Relaxed structures: Y2Ga2AlInN6

A uniaxial stress strained Y2Ga2AlInN6 along [001]. Positive strain is tensile. Indices refer to the conventional cell of the ordered crystal (P1). The atoms and the rest of the lattice relaxed, so that the only stress is the imposed one.

Y2Ga2AlInN6 (P1), -1.5% uniaxial strain along [001], relaxed in LDA (VASP):
12
Lattice="-2.9597 0.0035 5.1726 5.8453 0.0001 -0.0032 0.0038 5.2626 -0.0003" pbc="T T T"
Al 3.853 2.572 0.036
Ga 2.027 5.209 0
N 3.787 4.439 0.258
N 4.67 1.861 1.547
Y 0.936 2.502 1.606
N 0.901 4.811 1.573
Ga 4.816 5.21 1.71
In -1.903 2.559 3.399
N -1.729 4.704 3.463
N 1.842 2.183 3.623
Y 1.911 5.131 3.572
N -0.807 1.864 5.054

Y2Ga2AlInN6 (P1), -0.75% uniaxial strain along [001], relaxed in LDA (VASP):
12
Lattice="-2.9808 0.0036 5.1545 5.8898 0.0001 -0.0016 0.0038 5.2503 -0.0002" pbc="T T T"
Al 3.88 2.566 0.037
Ga 2.047 5.196 0.001
N 3.812 4.434 0.255
N 4.709 1.859 1.542
Y 0.935 2.49 1.601
N 0.902 4.803 1.569
Ga 4.855 5.196 1.706
In -1.921 2.549 3.389
N -1.744 4.694 3.452
N 1.863 2.18 3.61
Y 1.935 5.113 3.559
N -0.806 1.865 5.04

Y2Ga2AlInN6 (P1), +0.75% uniaxial strain along [001], relaxed in LDA (VASP):
12
Lattice="-3.0231 0.0039 5.1205 5.9788 -0.0001 0.0015 0.0037 5.2233 0.0002" pbc="T T T"
Al 3.934 2.551 0.038
Ga 2.085 5.167 0.001
N 3.862 4.421 0.25
N 4.786 1.855 1.533
Y 0.935 2.464 1.591
N 0.906 4.784 1.561
Ga 4.931 5.166 1.698
In -1.957 2.528 3.37
N -1.775 4.674 3.433
Y 1.983 5.074 3.536
N 1.904 2.176 3.586
N -0.806 1.866 5.013

Y2Ga2AlInN6 (P1), +1.5% uniaxial strain along [001], relaxed in LDA (VASP):
12
Lattice="-3.0442 0.0042 5.1046 6.0233 -0.0003 0.0031 0.0036 5.2087 0.0003" pbc="T T T"
Al 3.961 2.543 0.039
Ga 2.104 5.151 0.002
N 3.887 4.413 0.248
N 4.825 1.852 1.529
Y 0.935 2.449 1.587
N 0.907 4.774 1.559
Ga 4.969 5.15 1.694
In -1.974 2.517 3.362
N -1.79 4.663 3.424
Y 2.006 5.053 3.524
N 1.924 2.174 3.575
N -0.805 1.866 5.001

Y2Ga2AlInN6 (P1), +1.5% uniaxial strain along [001], other dimensions held, relaxed in LDA (VASP):
12
Lattice="-3.0469 0.0037 5.137 6.0233 0 0 0.0038 5.237 0" pbc="T T T"
Al 3.962 2.558 0.039
N 3.89 4.435 0.245
N 4.824 1.862 1.538
Y 0.939 2.466 1.598
N 0.91 4.796 1.566
Ga 4.966 5.18 1.7
In -1.973 2.533 3.383
N -1.791 4.686 3.443
Y 2 5.084 3.544
N 1.919 2.181 3.598
N -0.811 1.873 5.033
Ga -0.945 5.185 5.136
